Monoclinic Pd4SnPbGe2 from first principles

This crystal was built from Pd2SnGe (Pmn21; itself made from PdSn by substitution) by making a 2 + 2 superlattice of Sn and Pb (100) planes (on the ordered crystal's own axes).

How was it computed?
r2SCAN: meta-GGA DFT (VASP), gave the structure
LDA: plane-wave DFT (VASP), relaxed for itself
PET-OMat-S: machine-learned potential, relaxed for itself

Computing times, on virtual CPUs of a shared server
Method | k-points | One run
r2SCAN (VASP) | 5×5×5 | 3.4 min on 12 CPUs
LDA (VASP) | 5×5×5 | 3.9 min on 6 CPUs
LAK (VASP) | 5×5×5 | 4.7 min on 4 CPUs
PET-OMat-S | n/a | under 1 s on 1 CPU
One run is the wall time to compute the 16-atom cell from scratch, at fixed geometry with those k-points, plus any analysis of its bands, orbitals and charges, which differs between methods.

The density of states is a broadened average over interpolated bands, and can be 20% or more from the value at the Fermi level itself.

Where are the atoms?
Monoclinic, P21 (No. 4), with a = 6.363 Å, b = 6.364 Å, c = 7.221 Å, β = 90.0°
Ge 2a (0.063, 0.573, 0.624), 2a (0.060, 0.587, 0.125)
Pd 2a (0.215, 0.188, 0.615), 2a (0.208, 0.192, 0.136), 2a (0.778, 0.315, 0.133), 2a (0.227, 0.804, 0.381)
Pb 2a (0.549, 0.919, 0.123)
Sn 2a (0.452, 0.422, 0.374)

What does the calculation predict?
Method | Formation energy (eV/atom) | Volume per atom (Å³) | Bulk modulus (GPa) | Density of states within 0.4 eV of E_F (states/eV per atom)
r2SCAN | −0.403 | 18.28 | n/a | 0.29
LDA | −0.459 | 17.41 | n/a | 0.28
PET-OMat-S | −0.415 | 18.75 | 102 | n/a

It has no band gap in r2SCAN.

What is known of its stability?
At 0 K, PET-OMat-S finds no imaginary vibration in a supercell of 64 atoms.